Relaxed structures: La2Pd4Ga3Al3

Biaxial strain was applied to La2Pd4Ga3Al3 in the (10-10) plane. Positive strain is tensile. The atoms and the rest of the lattice relaxed, so that the only stress is the imposed one.

La2Pd4Ga3Al3 (P6/mmm), -1% biaxial strain in the (10-10) plane, relaxed in PBEsol (VASP):
{"group": "Cmmm", "cell": {"a": 5.378, "b": 9.494, "c": 8.393}, "sites": [["Al", "2c", 0, 0.5, 0.5], ["Al", "4f", 0.25, 0.25, 0.5], ["Ga", "2b", 0, 0.5, 0], ["Ga", "4e", 0.25, 0.25, 0], ["La", "4k", 0, 0, 0.2372], ["Pd", "8n", 0, 0.3331, 0.2571]]}

La2Pd4Ga3Al3 (P6/mmm), +1% biaxial strain in the (10-10) plane, relaxed in PBEsol (VASP):
{"group": "Cmmm", "cell": {"a": 5.486, "b": 9.328, "c": 8.563}, "sites": [["Al", "2c", 0, 0.5, 0.5], ["Al", "4f", 0.25, 0.25, 0.5], ["Ga", "2b", 0, 0.5, 0], ["Ga", "4e", 0.25, 0.25, 0], ["La", "4k", 0, 0, 0.2369], ["Pd", "8n", 0, 0.3335, 0.2582]]}

La2Pd4Ga3Al3 (P6/mmm), +2% biaxial strain in the (10-10) plane, relaxed in PBEsol (VASP):
{"group": "Cmmm", "cell": {"a": 5.54, "b": 9.253, "c": 8.648}, "sites": [["Al", "2c", 0, 0.5, 0.5], ["Al", "4f", 0.25, 0.25, 0.5], ["Ga", "2b", 0, 0.5, 0], ["Ga", "4e", 0.25, 0.25, 0], ["La", "4k", 0, 0, 0.237], ["Pd", "8n", 0, 0.3337, 0.2588]]}

La2Pd4Ga3Al3 (P6/mmm), +2% biaxial strain in the (10-10) plane, other dimensions held, relaxed in PBEsol (VASP):
{"group": "Cmmm", "cell": {"a": 5.54, "b": 9.408, "c": 8.648}, "sites": [["Al", "2c", 0, 0.5, 0.5], ["Al", "4f", 0.25, 0.25, 0.5], ["Ga", "2b", 0, 0.5, 0], ["Ga", "4e", 0.25, 0.25, 0], ["La", "4k", 0, 0, 0.2367], ["Pd", "8n", 0, 0.3336, 0.2591]]}
